Relaxed structures: In7AlAs8

In In7AlAs8, every As atom was replaced by P or Sb. Each began in the structure of In7AlAs8, and the atoms and the lattice relaxed within its symmetry.

In7AlAs8 (R3m), relaxed in r2SCAN:
{"group": "R3m", "cell": {"a": 4.281, "c": 83.935}, "sites": [["Al", "3a", 0, 0, 0.0312], ["As", "3a", 0, 0, 0.002], ["As", "3a", 0, 0, 0.1242], ["As", "3a", 0, 0, 0.2509], ["As", "3a", 0, 0, 0.3729], ["As", "3a", 0, 0, 0.4998], ["As", "3a", 0, 0, 0.6264], ["As", "3a", 0, 0, 0.7487], ["As", "3a", 0, 0, 0.8753], ["In", "3a", 0, 0, 0.1557], ["In", "3a", 0, 0, 0.2824], ["In", "3a", 0, 0, 0.4045], ["In", "3a", 0, 0, 0.5312], ["In", "3a", 0, 0, 0.6579], ["In", "3a", 0, 0, 0.7801], ["In", "3a", 0, 0, 0.9068]]}

In7AlAs8 (R3m), relaxed in PBEsol:
{"group": "R3m", "cell": {"a": 4.269, "c": 83.611}, "sites": [["Al", "3a", 0, 0, 0.9687], ["As", "3a", 0, 0, 0.1247], ["As", "3a", 0, 0, 0.2513], ["As", "3a", 0, 0, 0.3736], ["As", "3a", 0, 0, 0.5002], ["As", "3a", 0, 0, 0.6271], ["As", "3a", 0, 0, 0.7491], ["As", "3a", 0, 0, 0.8758], ["As", "3a", 0, 0, 0.9981], ["In", "3a", 0, 0, 0.0932], ["In", "3a", 0, 0, 0.2199], ["In", "3a", 0, 0, 0.3421], ["In", "3a", 0, 0, 0.4688], ["In", "3a", 0, 0, 0.5955], ["In", "3a", 0, 0, 0.7176], ["In", "3a", 0, 0, 0.8443]]}

In7AlAs8 (R3m), relaxed in r2SCAN+rVV10:
{"group": "R3m", "cell": {"a": 4.263, "c": 83.594}, "sites": [["Al", "3a", 0, 0, 0.9688], ["As", "3a", 0, 0, 0.1247], ["As", "3a", 0, 0, 0.2513], ["As", "3a", 0, 0, 0.3736], ["As", "3a", 0, 0, 0.5002], ["As", "3a", 0, 0, 0.6271], ["As", "3a", 0, 0, 0.7491], ["As", "3a", 0, 0, 0.8758], ["As", "3a", 0, 0, 0.998], ["In", "3a", 0, 0, 0.0932], ["In", "3a", 0, 0, 0.2199], ["In", "3a", 0, 0, 0.3422], ["In", "3a", 0, 0, 0.4688], ["In", "3a", 0, 0, 0.5955], ["In", "3a", 0, 0, 0.7177], ["In", "3a", 0, 0, 0.8443]]}

In7AlP8 (R3m), relaxed in PBEsol:
{"group": "R3m", "cell": {"a": 4.12, "c": 80.762}, "sites": [["Al", "3a", 0, 0, 0.9688], ["In", "3a", 0, 0, 0.0932], ["In", "3a", 0, 0, 0.2199], ["In", "3a", 0, 0, 0.3421], ["In", "3a", 0, 0, 0.4688], ["In", "3a", 0, 0, 0.5955], ["In", "3a", 0, 0, 0.7176], ["In", "3a", 0, 0, 0.8443], ["P", "3a", 0, 0, 0.1246], ["P", "3a", 0, 0, 0.2514], ["P", "3a", 0, 0, 0.3735], ["P", "3a", 0, 0, 0.5002], ["P", "3a", 0, 0, 0.6272], ["P", "3a", 0, 0, 0.7491], ["P", "3a", 0, 0, 0.8758], ["P", "3a", 0, 0, 0.998]]}

In7AlSb8 (R3m), relaxed in PBEsol:
{"group": "R3m", "cell": {"a": 4.582, "c": 89.572}, "sites": [["Al", "3a", 0, 0, 0.9687], ["In", "3a", 0, 0, 0.0933], ["In", "3a", 0, 0, 0.2197], ["In", "3a", 0, 0, 0.3424], ["In", "3a", 0, 0, 0.4687], ["In", "3a", 0, 0, 0.5951], ["In", "3a", 0, 0, 0.7178], ["In", "3a", 0, 0, 0.8442], ["Sb", "3a", 0, 0, 0.1248], ["Sb", "3a", 0, 0, 0.2511], ["Sb", "3a", 0, 0, 0.3739], ["Sb", "3a", 0, 0, 0.5002], ["Sb", "3a", 0, 0, 0.6268], ["Sb", "3a", 0, 0, 0.7493], ["Sb", "3a", 0, 0, 0.8757], ["Sb", "3a", 0, 0, 0.9984]]}

In7AlSb8 (R3m), relaxed in r2SCAN+rVV10:
{"group": "R3m", "cell": {"a": 4.581, "c": 89.668}, "sites": [["Al", "3a", 0, 0, 0.0313], ["In", "3a", 0, 0, 0.1558], ["In", "3a", 0, 0, 0.2822], ["In", "3a", 0, 0, 0.4049], ["In", "3a", 0, 0, 0.5312], ["In", "3a", 0, 0, 0.6576], ["In", "3a", 0, 0, 0.7803], ["In", "3a", 0, 0, 0.9067], ["Sb", "3a", 0, 0, 0.0016], ["Sb", "3a", 0, 0, 0.1243], ["Sb", "3a", 0, 0, 0.2507], ["Sb", "3a", 0, 0, 0.3733], ["Sb", "3a", 0, 0, 0.4998], ["Sb", "3a", 0, 0, 0.6261], ["Sb", "3a", 0, 0, 0.7489], ["Sb", "3a", 0, 0, 0.8753]]}

In7AlP8 (R3m), held on the lattice of In7AlAs8, relaxed in r2SCAN:
{"group": "R3m", "cell": {"a": 4.281, "c": 83.936}, "sites": [["Al", "3a", 0, 0, 0.9691], ["In", "3a", 0, 0, 0.0932], ["In", "3a", 0, 0, 0.2198], ["In", "3a", 0, 0, 0.3421], ["In", "3a", 0, 0, 0.4687], ["In", "3a", 0, 0, 0.5954], ["In", "3a", 0, 0, 0.7176], ["In", "3a", 0, 0, 0.8443], ["P", "3a", 0, 0, 0.1247], ["P", "3a", 0, 0, 0.2513], ["P", "3a", 0, 0, 0.3735], ["P", "3a", 0, 0, 0.5002], ["P", "3a", 0, 0, 0.6271], ["P", "3a", 0, 0, 0.7491], ["P", "3a", 0, 0, 0.8758], ["P", "3a", 0, 0, 0.998]]}

In7AlP8 (R3m), held on the lattice of In7AlAs8, relaxed in PBEsol:
{"group": "R3m", "cell": {"a": 4.269, "c": 83.609}, "sites": [["Al", "3a", 0, 0, 0.969], ["In", "3a", 0, 0, 0.0932], ["In", "3a", 0, 0, 0.2198], ["In", "3a", 0, 0, 0.3421], ["In", "3a", 0, 0, 0.4687], ["In", "3a", 0, 0, 0.5954], ["In", "3a", 0, 0, 0.7176], ["In", "3a", 0, 0, 0.8443], ["P", "3a", 0, 0, 0.1247], ["P", "3a", 0, 0, 0.2513], ["P", "3a", 0, 0, 0.3736], ["P", "3a", 0, 0, 0.5002], ["P", "3a", 0, 0, 0.6271], ["P", "3a", 0, 0, 0.7491], ["P", "3a", 0, 0, 0.8758], ["P", "3a", 0, 0, 0.9981]]}
